Orthorhombic NaBiSe2 from first principles

This crystal was modelled from NaBiSe2 (R-3m) by rearranging the Na and Bi atoms into a pattern of space group Imma.

Method
The geometry is from PBE (Quantum ESPRESSO, 45 Ry cutoff) under symmetry constraints. Values from the machine-learned potential PET-OMat-S follow a separate relaxation.

Computing times, on virtual CPUs of a shared server
Method | k-points | One run
PBE (Quantum ESPRESSO) | 4×4×4 | 3.5 min on 8 CPUs
r2SCAN (VASP) | 4×4×4 | not given
PET-OMat-S | n/a | under 1 s on 1 CPU
One run is the wall time to compute the 16-atom cell from scratch, at fixed geometry with those k-points, plus any analysis of its bands, orbitals and charges, which differs between methods.

A machine-learned potential finds that this structure, once disturbed, distorts and gains at least 15 meV per atom.

Structure
{"space_group": "Imma (No. 74)", "abc_angstrom": [8.406, 12.098, 8.473], "angles": [90, 90, 90], "sites": [["Na", "4d", 0.25, 0.25, 0.75], ["Na", "4a", 0, 0, 0], ["Bi", "4b", 0, 0, 0.5], ["Se", "4e", 0, 0.25, 0.4992], ["Se", "8g", 0.25, 0.0045, 0.25], ["Se", "4e", 0, 0.25, 0.0086], ["Bi", "4c", 0.25, 0.25, 0.25]]}

Na has 6 Se at 2.98 to 3.08 Å; Bi has 6 Se at 2.93 to 3.02 Å.

Stability
At 0 K, PET-OMat-S finds it unstable, with imaginary vibration at the zone centre (down to 105i cm⁻¹). In PBE another ordering, of space group R-3m, lies 63 meV/atom lower.

Properties
Property | Method and value
Formation energy (eV/atom) | PBE gives −0.673, PET-OMat-S gives −0.668
Volume per atom (Å³) | PBE gives 26.93, PET-OMat-S gives 26.97
Bulk modulus (GPa) | PET-OMat-S gives 35

It has no band gap in PBE.